Relaxed structures: W3MoS8

A uniaxial stress strained W3MoS8 along [100]. Positive strain is tensile. Indices refer to the conventional cell of the ordered crystal (Imm2). On the hexagonal axes of the simpler crystal in which Mo and W aren't told apart, [100] is of the type <11-20>. The atoms and the rest of the lattice relaxed, so that the only stress is the imposed one.

W3MoS8 (Imm2), -1.5% uniaxial strain along [100], relaxed in PBE+D3(BJ) (VASP):
{"group": "Imm2", "cell": {"a": 3.105, "b": 24.273, "c": 5.478}, "sites": [["Mo", "2a", 0, 0, 0.668], ["S", "4d", 0, 0.0649, 0.3349], ["S", "4d", 0, 0.1848, 0.6652], ["S", "4d", 0, 0.3152, 0.6651], ["S", "4d", 0, 0.4351, 0.3347], ["W", "2b", 0, 0.5, 0.666], ["W", "4d", 0, 0.25, 0.333]]}

W3MoS8 (Imm2), -1.5% uniaxial strain along [100], relaxed in LDA (SIESTA):
{"group": "Imm2", "cell": {"a": 3.082, "b": 24.078, "c": 5.437}, "sites": [["Mo", "2a", 0, 0, 0.6673], ["S", "4d", 0, 0.0652, 0.3339], ["S", "4d", 0, 0.1846, 0.666], ["S", "4d", 0, 0.3154, 0.6659], ["S", "4d", 0, 0.4347, 0.3343], ["W", "2b", 0, 0.5, 0.6651], ["W", "4d", 0, 0.25, 0.3338]]}

W3MoS8 (Imm2), -3% uniaxial strain along [100], relaxed in PBE+D3(BJ) (VASP):
{"group": "Imm2", "cell": {"a": 3.058, "b": 24.316, "c": 5.494}, "sites": [["Mo", "2a", 0, 0, 0.3315], ["S", "4d", 0, 0.0651, 0.6636], ["S", "4d", 0, 0.1847, 0.3362], ["S", "4d", 0, 0.3153, 0.3363], ["S", "4d", 0, 0.4349, 0.6639], ["W", "2b", 0, 0.5, 0.3336], ["W", "4d", 0, 0.25, 0.6674]]}

W3MoS8 (Imm2), -3% uniaxial strain along [100], relaxed in LDA (SIESTA):
{"group": "Imm2", "cell": {"a": 3.035, "b": 24.132, "c": 5.454}, "sites": [["Mo", "2a", 0, 0, 0.6676], ["S", "4d", 0, 0.0653, 0.3353], ["S", "4d", 0, 0.1845, 0.6646], ["S", "4d", 0, 0.3155, 0.6645], ["S", "4d", 0, 0.4346, 0.3355], ["W", "2b", 0, 0.5, 0.6653], ["W", "4d", 0, 0.25, 0.3336]]}

W3MoS8 (Imm2), -4.5% uniaxial strain along [100], relaxed in PBE+D3(BJ) (VASP):
{"group": "Imm2", "cell": {"a": 3.011, "b": 24.36, "c": 5.509}, "sites": [["Mo", "2a", 0, 0, 0.6686], ["S", "4d", 0, 0.0652, 0.3377], ["S", "4d", 0, 0.1845, 0.6626], ["S", "4d", 0, 0.3155, 0.6625], ["S", "4d", 0, 0.4348, 0.3372], ["W", "2b", 0, 0.5, 0.6664], ["W", "4d", 0, 0.25, 0.3325]]}

W3MoS8 (Imm2), -4.5% uniaxial strain along [100], relaxed in LDA (SIESTA):
{"group": "Imm2", "cell": {"a": 2.988, "b": 24.189, "c": 5.47}, "sites": [["Mo", "2a", 0, 0, 0.6678], ["S", "4d", 0, 0.0654, 0.3367], ["S", "4d", 0, 0.1843, 0.6633], ["S", "4d", 0, 0.3157, 0.6633], ["S", "4d", 0, 0.4345, 0.3367], ["W", "2b", 0, 0.5, 0.6654], ["W", "4d", 0, 0.25, 0.3334]]}

W3MoS8 (Imm2), -4.5% uniaxial strain along [100], other dimensions held, relaxed in PBE+D3(BJ) (VASP):
{"group": "Imm2", "cell": {"a": 3.011, "b": 24.225, "c": 5.461}, "sites": [["Mo", "2a", 0, 0, 0.6685], ["S", "4d", 0, 0.0657, 0.3372], ["S", "4d", 0, 0.184, 0.6631], ["S", "4d", 0, 0.316, 0.663], ["S", "4d", 0, 0.4342, 0.3366], ["W", "2b", 0, 0.5, 0.6664], ["W", "4d", 0, 0.25, 0.3326]]}

W3MoS8 (Imm2), -4.5% uniaxial strain along [100], other dimensions held, relaxed in LDA (SIESTA):
{"group": "Imm2", "cell": {"a": 2.988, "b": 24.011, "c": 5.419}, "sites": [["Mo", "2a", 0, 0, 0.6671], ["S", "4d", 0, 0.0661, 0.3357], ["S", "4d", 0, 0.1837, 0.6644], ["S", "4d", 0, 0.3164, 0.6643], ["S", "4d", 0, 0.4338, 0.3356], ["W", "2b", 0, 0.5, 0.6649], ["W", "4d", 0, 0.25, 0.334]]}
